Relaxed structures: TiGeSi

A uniaxial stress strained TiGeSi along [010]. Positive strain is tensile. Indices refer to the conventional cell of the ordered crystal (Fdd2). The atoms and the rest of the lattice relaxed, so that the only stress is the imposed one.

TiGeSi (Fdd2), +0.5% uniaxial strain along [010], relaxed in PBEsol:
{"group": "Fdd2", "cell": {"a": 4.87, "b": 8.659, "c": 8.354}, "sites": [["Ge", "8a", 0, 0, 0.0849], ["Si", "8a", 0, 0, 0.4164], ["Ti", "8a", 0, 0, 0.7487]]}

TiGeSi (Fdd2), +1% uniaxial strain along [010], relaxed in PBEsol:
{"group": "Fdd2", "cell": {"a": 4.863, "b": 8.702, "c": 8.352}, "sites": [["Ge", "8a", 0, 0, 0.0851], ["Si", "8a", 0, 0, 0.4162], ["Ti", "8a", 0, 0, 0.7488]]}

TiGeSi (Fdd2), +1.5% uniaxial strain along [010], relaxed in PBEsol:
{"group": "Fdd2", "cell": {"a": 4.857, "b": 8.745, "c": 8.35}, "sites": [["Ge", "8a", 0, 0, 0.0853], ["Si", "8a", 0, 0, 0.4159], ["Ti", "8a", 0, 0, 0.7488]]}

TiGeSi (Fdd2), +1.5% uniaxial strain along [010], relaxed in r2SCAN:
{"group": "Fdd2", "cell": {"a": 4.885, "b": 8.772, "c": 8.422}, "sites": [["Ge", "8a", 0, 0, 0.0864], ["Si", "8a", 0, 0, 0.4148], ["Ti", "8a", 0, 0, 0.7488]]}

TiGeSi (Fdd2), +1.5% uniaxial strain along [010], other dimensions held, relaxed in PBEsol:
{"group": "Fdd2", "cell": {"a": 4.876, "b": 8.745, "c": 8.356}, "sites": [["Ge", "8a", 0, 0, 0.0852], ["Si", "8a", 0, 0, 0.4161], ["Ti", "8a", 0, 0, 0.7488]]}
